Relaxed structures: Ga2InB3As6

In Ga2InB3As6, every In atom was replaced by Sc, Y or Sb. Each began in the structure of Ga2InB3As6, and the atoms and the lattice relaxed within its symmetry.

Ga2ScB3As6 (P3m1), unstable to distortion according to a learned potential, relaxed in rev-vdW-DF2 (VASP):
{"group": "P3m1", "cell": {"a": 3.473, "c": 19.648}, "sites": [["As", "1b", "1/3", "2/3", 0.236], ["As", "1b", "1/3", "2/3", 0.5475], ["As", "1b", "1/3", "2/3", 0.9442], ["As", "1c", "2/3", "1/3", 0.0751], ["As", "1c", "2/3", "1/3", 0.3587], ["As", "1c", "2/3", "1/3", 0.7243], ["B", "1a", 0, 0, 0.1117], ["B", "1a", 0, 0, 0.2005], ["B", "1a", 0, 0, 0.9122], ["Ga", "1a", 0, 0, 0.6289], ["Ga", "1a", 0, 0, 0.8053], ["Sc", "1a", 0, 0, 0.4555]]}

Ga2YB3As6 (P3m1), held on the lattice of Ga2InB3As6, relaxed in rev-vdW-DF2 (VASP):
{"group": "P3m1", "cell": {"a": 3.486, "c": 19.853}, "sites": [["As", "1b", "1/3", "2/3", 0.2301], ["As", "1b", "1/3", "2/3", 0.5583], ["As", "1b", "1/3", "2/3", 0.945], ["As", "1c", "2/3", "1/3", 0.0724], ["As", "1c", "2/3", "1/3", 0.3486], ["As", "1c", "2/3", "1/3", 0.7292], ["B", "1a", 0, 0, 0.1075], ["B", "1a", 0, 0, 0.1954], ["B", "1a", 0, 0, 0.9137], ["Ga", "1a", 0, 0, 0.6367], ["Ga", "1a", 0, 0, 0.8084], ["Y", "1a", 0, 0, 0.4548]]}
